EuLu2O4 (Pnma)

The starting structure is Materials Project mp-984697. With the Lu_3 pseudopotential, Lu's bonds to O and F come out up to about 1% shorter than in all-electron runs with the same functional, and volumes up to 4% smaller.

VASP relaxed the atoms and the lattice in PBE+U, with PBE PAW potentials (O, Eu, Lu_3), a 520 eV cutoff, Gaussian smearing of 0.05 eV, U = 6 eV on Eu f and 2×7×2 k-points along the computed cell's own vectors. The spins are collinear and spin–orbit coupling is left out, so no moment has an orbital part. An atom's moment is the part within a sphere round it, so the atoms' moments needn't add up to the cell's. In a test, a search of spin orders like the one below ended with antiparallel spins for three in four known antiferromagnets, and with parallel ones for seven in eight ferromagnets.

Computing times, on virtual CPUs of a shared Intel Xeon server
Method | k-points | Work | Runs | Total CPU time
PBE+U (VASP) | 2×7×2 | 1 cell of 28 atoms, relaxed | 4 | 18 h
A total includes any relaxation, mostly from another method's geometry, and further runs for band edges, spin states, other properties or references, whose cells and meshes can differ.

The PBE+U formation energy is against the pure elements, each relaxed by the same method. It includes the fitted corrections of Wang et al. (2021) that the Materials Project uses: −0.687 eV for each O. In a test on known compounds, such values lay typically 0.05 eV per atom from measured enthalpies, and over 0.18 in one case of ten. It doesn't show whether the crystal is stable against other compounds.

The crystal is orthorhombic, Pnma (No. 62), with a = 10.000 Å, b = 3.336 Å, c = 11.755 Å. These and the sites are of the conventional cell, and the computed one has 28 atoms.

Element | Site | Position | Spin moment in PBE+U (μB)
O | 4c | 0.0759, 1/4, 0.0754 | −0.02
O | 4c | 0.0192, 3/4, 0.2835 | −0.01
O | 4c | 0.3794, 1/4, 0.0207 | −0.02
O | 4c | 0.2914, 1/4, 1/3 | −0.02
Eu | 4c | 0.2456, 1/4, 0.6497 | 6.73
Lu | 4c | 0.0790, 1/4, 0.3910 | 0.00
Lu | 4c | 0.0722, 1/4, 0.8875 | 0.01

Net spin moment of the 28-atom cell: PBE+U gives 28.00 μB
Formation energy: PBE+U gives −3.829 eV/atom
Volume: PBE+U gives 14.00 Å³ per atom

In PBE+U the state given has parallel spins, and a gap at the computed k-points. Its spins started with sizes of 7 μB on Eu. The crystal was first relaxed from a start with parallel spins, and two other patterns of signs were then tried at that geometry. The first state is the one given. The nearest other had antiparallel spins that cancel, and lay within 1 meV per atom of Eu of it, above or below. So small a difference leaves the true order open. The relaxation kept the symmetry of the atoms and their starting spins. Any distortions of under 0.02 Å were then averaged out.

The measured saturation moment per atom is 1 μB at 2 K (Hirose et al., 2009; it includes the orbital moment), while PBE+U gives 1.00 μB.